Crystal record: Ag2CuInS4 (I-4)

The starting structure is a calculated one from the Alexandria database (agm004786575).

Method
Structure relaxed by r2SCAN in our DFT code. Also run on that structure: the hybrid HSE06 (our DFT code). Relaxed separately: PBEsol (our DFT code) and the machine-learned potential PET-OMAD-S.

Computing times, on virtual CPUs of a shared AMD EPYC server
Method | k-points | One run
r2SCAN (our DFT code) | 9×9×9 | 97 s on 2 CPUs
r2SCAN (VASP) | 9×9×9 | not given
PBEsol (our DFT code) | 9×9×9 | 1.9 min on 1 CPU
r2SCAN+D3(BJ)-ATM (our DFT code) | 9×9×9 | 1.7 min on 1 CPU
HSE06 (our DFT code) | 9×9×9 | 79 s on 16 CPUs
HSEsol (our DFT code) | 9×9×9 | 98 s on 16 CPUs
PET-OMAD-S | n/a | under 1 s on 1 CPU
One run is the wall time to compute the 8-atom cell from scratch, at fixed geometry with those k-points, plus any analysis of its bands, orbitals and charges, which differs between methods.

The formation energy's elemental references include the S8 molecule. HSE06 tends to make a metal's bands too wide and its moments too large, so a GGA is often nearer to measurement. The density of states is a broadened average over interpolated bands, and can be 20% or more from the value at the Fermi level itself.

Structure
{"space_group": "I-4 (No. 82)", "abc_angstrom": [5.687, 5.687, 10.882], "angles": [90, 90, 90], "sites": [["S", "8g", 0.2312, 0.2323, 0.3835], ["Cu", "2b", 0, 0, 0.5], ["Ag", "2a", 0, 0, 0], ["Ag", "2d", 0.5, 0, 0.25], ["In", "2c", 0, 0.5, 0.25]]}

Properties
Property | r2SCAN | HSE06 | PBEsol | PET-OMAD-S
Formation energy (eV/atom) | −0.328 | n/a | −0.236 | −0.222
Volume per atom (Å³) | 22.00 | n/a | 21.32 | 21.35
Bulk modulus (GPa) | n/a | n/a | 73 | 72
Density of states at E_F (states/eV per atom) | 0.74 | 0.62 | 0.69 | n/a
Shear modulus (GPa) | n/a | n/a | 12 | 10
Highest phonon at Γ (cm⁻¹) | n/a | n/a | 313 | 308

It has no band gap in r2SCAN. It has none in HSE06 or HSEsol either.

Stability
At 0 K, PBEsol finds no imaginary vibration at the zone centre.